Relaxed structures: TaPt3S2Se6

One point defect at a time was put into TaPt3S2Se6: S vacancy (next to 3 Pt); Pt vacancy (next to 2 S, 4 Se and 2 Ta); Pt vacancy (next to 2 S and 4 Se). The perfect cell has 36 atoms. Its lattice was held, and the atoms relaxed.

A neutral S vacancy (next to 3 Pt) in TaPt3S2Se6 (Pm), 36-atom cell, relaxed in PBE+D3(BJ):
35
Lattice="8.2275 0 -0.1515 -0.9789 0 8.2025 0 -10.8385 0" pbc="T T T"
Se 1.941 -5.429 0.748
Se 1.941 -1.796 0.748
Se 1.961 -9.032 0.801
Se 4.374 -3.613 1.607
Se 4.374 -10.812 1.663
Se 4.374 -7.252 1.663
Pt 5.996 -9.032 1.984
Pt 6.024 -5.423 1.985
Pt 6.024 -1.803 1.985
Se 7.705 -10.817 2.246
Se 7.705 -7.247 2.246
Se 7.771 -3.613 2.23
Se 1.796 -5.394 3.636
Se 1.796 -1.832 3.636
Se 1.911 -9.032 3.68
Pt 3.553 -7.225 3.974
Pt 3.536 -3.613 3.964
Pt 3.553 0 3.974
S 5.136 -5.433 4.244
S 5.136 -1.793 4.244
S -0.547 -10.821 5.682
S -0.547 -7.243 5.682
S -0.578 -3.613 5.67
Pt 1.015 -9.032 6.214
Pt 0.991 -5.42 6.185
Pt 0.991 -1.805 6.185
Se 2.773 -10.837 6.354
Se 2.773 -7.228 6.354
Se 2.743 -3.613 6.356
Se 5.699 -9.032 7.679
Se 5.702 -5.421 7.759
Se 5.702 -1.805 7.759
Ta -0.61 -10.793 8.033
Ta -0.61 -7.271 8.033
Ta -0.587 -3.613 8.014

A neutral Pt vacancy (next to 2 S, 4 Se and 2 Ta) in TaPt3S2Se6 (Pm), 36-atom cell, relaxed in PBE+D3(BJ):
35
Lattice="8.2275 0 -0.1515 -0.9789 0 8.2025 0 -10.8385 0" pbc="T T T"
Se 1.898 -9.032 0.554
Se 1.912 -5.413 0.749
Se 1.912 -1.813 0.749
Se 4.317 -10.827 1.614
Se 4.317 -7.238 1.614
Se 4.339 -3.613 1.603
Pt 5.998 -9.032 1.916
Pt 5.995 -5.427 1.945
Pt 5.995 -1.799 1.945
Se 7.715 -10.815 2.179
Se 7.715 -7.249 2.179
Se 7.701 -3.613 2.195
Se 1.864 -5.445 3.712
Se 1.864 -1.781 3.712
Pt 3.6 -7.225 4.027
Pt 3.564 -3.613 3.97
Pt 3.6 -0.001 4.027
Se 1.898 -9.032 4.201
S 5.2 -9.032 4.226
S 5.174 -5.397 4.211
S 5.174 -1.829 4.211
S -0.582 -7.145 5.67
S -0.511 -3.613 5.662
S -0.582 -0.08 5.67
Pt 1.05 -5.435 6.236
Pt 1.05 -1.791 6.236
Se 2.811 -7.207 6.419
Se 2.806 -3.613 6.386
Se 2.811 -0.019 6.419
Se 5.667 -9.032 7.684
Se 5.65 -5.411 7.718
Se 5.65 -1.815 7.718
Ta -0.628 -7.188 7.945
Ta -0.628 -0.038 7.945
Ta -0.63 -3.613 7.994

A neutral Pt vacancy (next to 2 S and 4 Se) in TaPt3S2Se6 (Pm), 36-atom cell, relaxed in PBE+D3(BJ):
35
Lattice="8.2275 0 -0.1515 -0.9789 0 8.2025 0 -10.8385 0" pbc="T T T"
Se 1.908 -5.419 0.756
Se 1.879 -9.028 0.892
Se 1.879 -1.811 0.892
Se 4.35 0 1.462
Se 4.344 -7.229 1.623
Se 4.344 -3.61 1.623
Pt 5.991 -9.042 1.96
Pt 6.013 -5.419 1.963
Pt 5.991 -1.797 1.96
Se 7.724 -7.237 2.21
Se 7.724 -3.601 2.21
Se 7.696 0 2.22
Se 1.965 -9.152 3.699
Se 1.833 -5.419 3.705
Se 1.965 -1.686 3.699
Pt 3.572 -7.254 3.992
Pt 3.572 -3.584 3.992
S 5.287 -8.907 4.243
S 5.138 -5.419 4.232
S 5.287 -1.931 4.243
S -0.57 -7.234 5.634
S -0.57 -3.605 5.634
S -0.585 0 5.665
Pt 0.957 -9.04 6.188
Pt 1.005 -5.419 6.247
Pt 0.957 -1.798 6.188
Se 2.744 -7.268 6.384
Se 2.744 -3.571 6.384
Se 2.668 0 6.41
Se 5.688 -9.046 7.711
Se 5.702 -5.419 7.735
Se 5.688 -1.793 7.711
Ta -0.6 -7.255 7.994
Ta -0.6 -3.584 7.994
Ta -0.581 0 8.027
